Computed properties of SnZnSe2 (Pmmn)

The starting structure is that of InS (Pnnm), with S replaced by Se and In replaced by equal parts of Zn and Sn in one ordered arrangement.

How was it computed?
Structure relaxed by r2SCAN+rVV10 in the program VASP. Also run on that structure: the hybrid HSE06 (our DFT code) and the hybrid sX-LDA (VASP). Relaxed separately: rVV10 (VASP).

Computing times, on virtual CPUs of a shared AMD EPYC server
Method | k-points | One run
r2SCAN+rVV10 (VASP) | 10×4×10 | not given
rVV10 (VASP) | 10×4×10 | not given
r2SCAN (VASP) | 10×4×10 | not given
HSE06 (our DFT code) | 10×4×10 | 2 min on 12 CPUs
sX-LDA (VASP) | 5×2×5 | not given
One run is the wall time to compute the 8-atom cell from scratch, at fixed geometry with those k-points, plus any analysis of its bands, orbitals and charges, which differs between methods.

Optical values are for the mean permittivity over polarisations, from direct transitions, broadened by 0.1 eV or more, and lack excitons, local fields and phonons. They have a k-mesh of their own (14×6×14), which can leave them a few per cent off. For HSE06 and sX-LDA they come from the transitions of r2SCAN+rVV10, all moved by the difference between the direct gaps, which can jump by a few tenths of an eV where that gap changes its k-point or its bands. The onset of absorption is not the band gap. In tests on known crystals, it was typically 23% too low in PBEsol and 8% too low in r2SCAN, but 9% too high with the hybrid HSE06. sX-LDA is the LDA with full exact exchange under Thomas-Fermi (exponential) screening. This is VASP's form of it, with one range for all crystals, so its errors needn't be those of other published forms. sX-LDA typically makes a semiconductor's gap 0.5 eV too narrow.

Where are the atoms?
The crystal is orthorhombic (Pmmn). Its primitive cell in POSCAR format:
SnZnSe2
1.0
4.1853 0 0
0 11.9031 0
0 0 4.1859
Zn Se Sn
2 4 2
Direct
0 0.4989 0.125
0.5 0.5011 0.625
0 0.105 0.125
0 0.3812 0.625
0.5 0.895 0.625
0.5 0.6188 0.125
0 0.8775 0.125
0.5 0.1225 0.625

Sn has 5 Se at 2.71 to 2.97 Å.

What does the calculation predict?
Band gap (eV): r2SCAN+rVV10 gives 0.05, HSE06 gives 0.47, rVV10 gives 0.00, sX-LDA gives 0.34
Formation energy (eV/atom): r2SCAN+rVV10 gives −0.506, rVV10 gives −0.441
Volume per atom (Å³): r2SCAN+rVV10 gives 26.07, rVV10 gives 27.23
Onset of strong absorption (10 per μm), in eV: r2SCAN+rVV10 gives 1.40, HSE06 gives 1.79, sX-LDA gives 1.64
Reflectance at 589 nm (%): r2SCAN+rVV10 gives 45.6, HSE06 gives 40.6, rVV10 gives 49.0, sX-LDA gives 44.5
Refractive index at 589 nm: r2SCAN+rVV10 gives 4.03, HSE06 gives 4.32, rVV10 gives 3.98, sX-LDA gives 4.66

With 13×5×13 k-points in place of 10×4×10, r2SCAN+rVV10 gives an onset of strong absorption (10 per μm) of 1.56 eV.

What is known of its stability?
At 0 K, rVV10 finds no imaginary vibration at the zone centre.